Relaxed structures: Mn3Fe3Co2Ni2

The amount of Cu in Mn3Fe3Co2Ni2 was varied, by putting it in place of one Ni atom (site 1 of 2) in cells of 40 and 20 atoms. In each cell the atoms and the lattice relaxed.

Cu substituting for Ni (site 1 of 2) in Mn3Fe3Co2Ni2 (P4mm), 12.5% Cu, spin-polarized, relaxed in PBEsol (doubtful):
{"group": "I4mm", "cell": {"a": 4.865, "c": 35.19}, "sites": [["Co", "2a", 0, 0, 0.0508], ["Co", "2a", 0, 0, 0.349], ["Co", "2a", 0, 0, 0.5504], ["Co", "2a", 0, 0, 0.8488], ["Co", "4b", 0, 0.5, 0.0506], ["Co", "4b", 0, 0.5, 0.3489], ["Cu", "2a", 0, 0, 0.4505], ["Fe", "8c", 0.2488, 0.2488, 0.899], ["Fe", "8c", 0.2499, 0.2499, 0.2006], ["Fe", "8c", 0.25, 0.25, 0.2995], ["Mn", "2a", 0, 0, 0.2497], ["Mn", "2a", 0, 0, 0.7497], ["Mn", "4b", 0, 0.5, 0.2497], ["Mn", "8c", 0.2475, 0.2475, 0.0019], ["Mn", "8c", 0.2496, 0.2496, 0.5993], ["Ni", "2a", 0, 0, 0.1494], ["Ni", "2a", 0, 0, 0.6495], ["Ni", "2a", 0, 0, 0.951], ["Ni", "4b", 0, 0.5, 0.1495], ["Ni", "4b", 0, 0.5, 0.4511]]}

Cu substituting for Ni (site 1 of 2) in Mn3Fe3Co2Ni2 (P4mm), 25% Cu, spin-polarized, relaxed in PBEsol (doubtful):
20
Lattice="-2.4383 2.4383 0 -2.4383 -2.4383 0 2.4383 0 17.6401" pbc="T T T"
Fe -2.438 0 1.733
Fe 0 0 1.733
Co -1.219 -1.219 3.464
Co -1.219 1.219 3.465
Fe -2.438 0 5.229
Fe 0 0 5.229
Cu -1.219 -1.219 7.065
Ni -1.219 1.219 7.085
Mn -2.438 0 8.915
Mn 0 0 8.915
Co -1.219 -1.219 10.635
Co -1.219 1.219 10.635
Mn -2.438 0 12.337
Mn 0 0 12.337
Ni -1.219 -1.219 14.107
Ni -1.219 1.219 14.107
Fe -2.438 0 15.901
Fe 0 0 15.901
Mn -1.219 -1.219 17.625
Mn -1.219 1.219 17.622
